Relaxed structures: AsSbSe2Te

A second layer was laid on a sheet of AsSbSe2Te, in different stackings. The atoms and the in-plane lattice relaxed, and the threefold axis kept the layers from sliding.

A sheet of AsSbSe2Te, unstable to distortion according to a learned potential, relaxed in PBE+D3(BJ) (VASP):
5
Lattice="3.9575 0 0 -1.9787 3.4273 0 0 0 19.7128" pbc="T T F"
Se 0 2.285 6.237
Sb 1.979 1.142 7.838
Te 0 0 9.971
As 0 2.285 11.842
Se 1.979 1.142 13.207

A sheet of AsSbSe2Te, two layers, parallel, Se over As, relaxed in PBE+D3(BJ) (VASP):
10
Lattice="3.9594 0 0 -1.9797 3.4289 0 0 0 29.8282" pbc="T T F"
Se 0 0 6.552
Sb 0 2.286 8.15
Te 1.98 1.143 10.284
As 0 0 12.142
Se 0 2.286 13.513
Se 0 0 16.318
Sb 0 2.286 17.922
Te 1.98 1.143 20.044
As 0 0 21.917
Se 0 2.286 23.278

A sheet of AsSbSe2Te, two layers, parallel, Se over Se, relaxed in PBE+D3(BJ) (VASP):
10
Lattice="3.9542 0 0 -1.9771 3.4245 0 0 0 30.5282" pbc="T T F"
Se 0 0 6.563
Sb 0 2.283 8.164
Te 1.977 1.141 10.299
As 0 0 12.165
Se 0 2.283 13.537
Se 0 2.283 16.993
Sb 1.977 1.141 18.602
Te 0 0 20.729
As 0 2.283 22.602
Se 1.977 1.141 23.965

A sheet of AsSbSe2Te, two layers, turned 180°, Se over As, relaxed in PBE+D3(BJ) (VASP):
10
Lattice="3.9618 0 0 -1.9809 3.431 0 0 0 29.8282" pbc="T T F"
Se 0 0 6.638
Sb 0 2.287 8.234
Te 1.981 1.144 10.369
As 0 0 12.227
Se 0 2.287 13.601
Se 0 0 16.23
Sb 1.981 1.144 17.835
Te 0 2.287 19.96
As 0 0 21.833
Se 1.981 1.144 23.193

A sheet of AsSbSe2Te, two layers, turned 180°, Se over Te, relaxed in PBE+D3(BJ) (VASP):
10
Lattice="3.9615 0 0 -1.9807 3.4307 0 0 0 29.8282" pbc="T T F"
Se 0 0 6.645
Sb 0 2.287 8.243
Te 1.981 1.144 10.377
As 0 0 12.241
Se 0 2.287 13.611
Se 1.981 1.144 16.22
Sb 0 2.287 17.827
Te 0 0 19.95
As 1.981 1.144 21.824
Se 0 2.287 23.182
